Relaxed structures: SnSi5

In SnSi5, every Sn atom was replaced by C, Ge or Pb. Each began in the structure of SnSi5, and the atoms and the lattice relaxed within its symmetry.

SnSi5 (P3m1), relaxed in RPBE (GPAW):
{"group": "P3m1", "cell": {"a": 4.028, "c": 9.921}, "sites": [["Si", "1a", 0, 0, 0.5661], ["Si", "1b", "1/3", "2/3", 0.2502], ["Si", "1b", "1/3", "2/3", 0.4911], ["Si", "1c", "2/3", "1/3", 0.1748], ["Si", "1c", "2/3", "1/3", 0.9359], ["Sn", "1a", 0, 0, 0.832]]}

SnSi5 (P3m1), relaxed in MS2 (GPAW):
{"group": "P3m1", "cell": {"a": 3.967, "c": 9.784}, "sites": [["Si", "1a", 0, 0, 0.5665], ["Si", "1b", "1/3", "2/3", 0.2503], ["Si", "1b", "1/3", "2/3", 0.4913], ["Si", "1c", "2/3", "1/3", 0.1747], ["Si", "1c", "2/3", "1/3", 0.9356], ["Sn", "1a", 0, 0, 0.8316]]}

SnSi5 (P3m1), relaxed in PBEsol (SIESTA):
{"group": "P3m1", "cell": {"a": 3.987, "c": 9.814}, "sites": [["Si", "1a", 0, 0, 0.5663], ["Si", "1b", "1/3", "2/3", 0.2501], ["Si", "1b", "1/3", "2/3", 0.4916], ["Si", "1c", "2/3", "1/3", 0.1751], ["Si", "1c", "2/3", "1/3", 0.9355], ["Sn", "1a", 0, 0, 0.8314]]}

CSi5 (P3m1), relaxed in RPBE (GPAW):
{"group": "P3m1", "cell": {"a": 3.641, "c": 9.073}, "sites": [["C", "1a", 0, 0, 0.8284], ["Si", "1a", 0, 0, 0.6152], ["Si", "1b", "1/3", "2/3", 0.252], ["Si", "1b", "1/3", "2/3", 0.5125], ["Si", "1c", "2/3", "1/3", 0.1516], ["Si", "1c", "2/3", "1/3", 0.8903]]}

GeSi5 (P3m1), relaxed in RPBE (GPAW):
{"group": "P3m1", "cell": {"a": 3.927, "c": 9.619}, "sites": [["Ge", "1a", 0, 0, 0.8334], ["Si", "1a", 0, 0, 0.579], ["Si", "1b", "1/3", "2/3", 0.2499], ["Si", "1b", "1/3", "2/3", 0.4981], ["Si", "1c", "2/3", "1/3", 0.1685], ["Si", "1c", "2/3", "1/3", 0.9212]]}

PbSi5 (P3m1), relaxed in r2SCAN (VASP):
{"group": "P3m1", "cell": {"a": 4.001, "c": 9.898}, "sites": [["Pb", "1a", 0, 0, 0.8302], ["Si", "1a", 0, 0, 0.5617], ["Si", "1b", "1/3", "2/3", 0.2506], ["Si", "1b", "1/3", "2/3", 0.4893], ["Si", "1c", "2/3", "1/3", 0.1769], ["Si", "1c", "2/3", "1/3", 0.9412]]}

PbSi5 (P3m1), relaxed in PBE (VASP):
{"group": "P3m1", "cell": {"a": 4.025, "c": 9.987}, "sites": [["Pb", "1a", 0, 0, 0.8293], ["Si", "1a", 0, 0, 0.56], ["Si", "1b", "1/3", "2/3", 0.2508], ["Si", "1b", "1/3", "2/3", 0.4886], ["Si", "1c", "2/3", "1/3", 0.1782], ["Si", "1c", "2/3", "1/3", 0.9431]]}

PbSi5 (P3m1), relaxed in RPBE (GPAW):
{"group": "P3m1", "cell": {"a": 4.056, "c": 10.064}, "sites": [["Pb", "1a", 0, 0, 0.8299], ["Si", "1a", 0, 0, 0.5605], ["Si", "1b", "1/3", "2/3", 0.2508], ["Si", "1b", "1/3", "2/3", 0.4885], ["Si", "1c", "2/3", "1/3", 0.1777], ["Si", "1c", "2/3", "1/3", 0.9427]]}

PbSi5 (P3m1), relaxed in MS2 (GPAW):
{"group": "P3m1", "cell": {"a": 3.988, "c": 9.891}, "sites": [["Pb", "1a", 0, 0, 0.8295], ["Si", "1a", 0, 0, 0.5618], ["Si", "1b", "1/3", "2/3", 0.2508], ["Si", "1b", "1/3", "2/3", 0.4895], ["Si", "1c", "2/3", "1/3", 0.1771], ["Si", "1c", "2/3", "1/3", 0.9413]]}

PbSi5 (P3m1), relaxed in PBEsol (SIESTA):
{"group": "P3m1", "cell": {"a": 4.01, "c": 9.943}, "sites": [["Pb", "1a", 0, 0, 0.8285], ["Si", "1a", 0, 0, 0.56], ["Si", "1b", "1/3", "2/3", 0.2507], ["Si", "1b", "1/3", "2/3", 0.4892], ["Si", "1c", "2/3", "1/3", 0.1788], ["Si", "1c", "2/3", "1/3", 0.9428]]}

GeSi5 (P3m1), held on the lattice of SnSi5, relaxed in r2SCAN (VASP):
{"group": "P3m1", "cell": {"a": 3.976, "c": 9.779}, "sites": [["Ge", "1a", 0, 0, 0.8336], ["Si", "1a", 0, 0, 0.5799], ["Si", "1b", "1/3", "2/3", 0.25], ["Si", "1b", "1/3", "2/3", 0.4982], ["Si", "1c", "2/3", "1/3", 0.1678], ["Si", "1c", "2/3", "1/3", 0.9205]]}

GeSi5 (P3m1), held on the lattice of SnSi5, relaxed in PBE (VASP):
{"group": "P3m1", "cell": {"a": 4.0, "c": 9.843}, "sites": [["Ge", "1a", 0, 0, 0.8337], ["Si", "1a", 0, 0, 0.5793], ["Si", "1b", "1/3", "2/3", 0.25], ["Si", "1b", "1/3", "2/3", 0.4978], ["Si", "1c", "2/3", "1/3", 0.1681], ["Si", "1c", "2/3", "1/3", 0.9211]]}

GeSi5 (P3m1), held on the lattice of SnSi5, relaxed in RPBE (GPAW):
{"group": "P3m1", "cell": {"a": 4.029, "c": 9.916}, "sites": [["Ge", "1a", 0, 0, 0.8338], ["Si", "1a", 0, 0, 0.5789], ["Si", "1b", "1/3", "2/3", 0.25], ["Si", "1b", "1/3", "2/3", 0.4976], ["Si", "1c", "2/3", "1/3", 0.1682], ["Si", "1c", "2/3", "1/3", 0.9215]]}
